Monoclinic Co5RuRh2Pt4 from first principles

This crystal was built from Ru3RhPt2 (Amm2; itself made from Ru by substitution) by replacing 83.3% of the Ru by Co in an ordered pattern.

Method
We optimised the atoms and lattice with plane-wave r2SCAN, keeping the symmetry. For comparison we relaxed it with the hybrid HSE06.

Computing times, on virtual CPUs of a shared AMD EPYC server
Method | k-points | One run
r2SCAN | 7×7×4 | 3.7 min on 2 CPUs
HSE06 | 7×7×4 | 3.6 min on 16 CPUs
One run is the wall time to compute the 12-atom cell from scratch, at fixed geometry with those k-points, plus any analysis of its bands, orbitals and charges, which differs between methods.

r2SCAN tends to overstate a metal's moments. HSE06 tends to make a metal's bands too wide and its moments too large, so a GGA is often nearer to measurement. Bulk Co5RuRh2Pt4 was computed with parallel spins. At its relaxed geometry under PBEsol, the lower of two antiparallel starts ends within 15 meV per magnetic atom, so the true order is left open. That test may not hold for r2SCAN, which finds much larger moments.

Structure
The crystal is monoclinic (Cm). Its primitive cell in extended XYZ format, in Å:
12
Lattice="4.3093 2.6897 -0.0016 -4.3093 2.6897 -0.0016 0 -1.3489 6.9301" pbc="T T T"
Co 0 -0.003 6.207
Co -2.113 1.344 0.647
Co 2.113 1.344 0.647
Co -2.157 1.34 5.5
Co 2.157 1.34 5.5
Ru 0 2.686 6.209
Rh 0 0.008 1.438
Rh 0 2.688 1.446
Pt -2.152 2.686 3.041
Pt 2.152 2.686 3.041
Pt 0 4.046 3.939
Pt 0 1.329 3.948

Properties
Property | Method and value
Formation energy (eV/atom) | r2SCAN gives 0.010, HSE06 gives −0.206
Spin moment per atom (μB) | r2SCAN gives 1.16, HSE06 gives 1.32
Volume per atom (Å³) | r2SCAN gives 13.39, HSE06 gives 13.97

It has no band gap in r2SCAN, and the states at the Fermi level are mainly Co d and Pt d. It has none in HSE06 either.

Stability
At 0 K, r2SCAN finds it unstable, with imaginary vibration at the zone centre (down to 170i cm⁻¹), though PBEsol in a DFT program finds no imaginary vibration at the zone centre. Its r2SCAN energy of mixing from Ru3RhPt2 and Co3RhPt2 in the Amm2 structure is +32 meV/atom.